CuAgCd10 (P4/mmm)

This crystal was derived from AgIn5 (P4/mmm) by replacing In by Cd, then making a 1 + 1 superlattice of Ag and Cu (001) planes.

We optimised the atoms and lattice with plane-wave r2SCAN in VASP, keeping the symmetry. For comparison we relaxed it with PBEsol (GPAW) and the machine-learned potential PET-OMat-S.

Computing times, on virtual CPUs of a shared AMD EPYC server
Method | k-points | One run
r2SCAN (VASP) | 11×11×2 | not given
r2SCAN (GPAW) | 11×11×2 | 4.6 min on 8 CPUs
PBEsol (GPAW) | 11×11×2 | 1.9 min on 8 CPUs
PET-OMat-S | n/a | under 1 s on 1 CPU
One run is the wall time to compute the 12-atom cell from scratch, at fixed geometry with those k-points, plus any analysis of its bands, orbitals and charges, which differs between methods.

The density of states is a broadened average over interpolated bands, and can be 20% or more from the value at the Fermi level itself. The k-mesh alone can make changes of about 3% in the density of states, so its trend here is hardly resolved.

The crystal is tetragonal (P4/mmm). Its primitive cell in fractional coordinates:
a, b, c = 3.098, 3.098, 25.328 Å; α, β, γ = 90°, 90°, 90°
Cu 0 0 0
Ag 0 0 0.5
Cd 0.5 0.5 0.2443
Cd 0.5 0.5 0.7557
Cd 0 0 0.1555
Cd 0 0 0.6674
Cd 0 0 0.3326
Cd 0 0 0.8445
Cd 0.5 0.5 0.0661
Cd 0.5 0.5 0.5788
Cd 0.5 0.5 0.4212
Cd 0.5 0.5 0.9339

Formation energy (eV/atom): r2SCAN gives 0.036, PBEsol gives 0.022, PET-OMat-S gives 0.009
Volume per atom (Å³): r2SCAN gives 20.26, PBEsol gives 19.29, PET-OMat-S gives 20.99
Density of states within 0.4 eV of E_F (states/eV per atom): r2SCAN gives 0.35, PBEsol gives 0.35

It has no band gap in r2SCAN, and the states at the Fermi level are mainly Cd s and Cd p.

At 0 K, PET-OMat-S finds almost no stiffness against one strain. In r2SCAN it is unstable against its elements.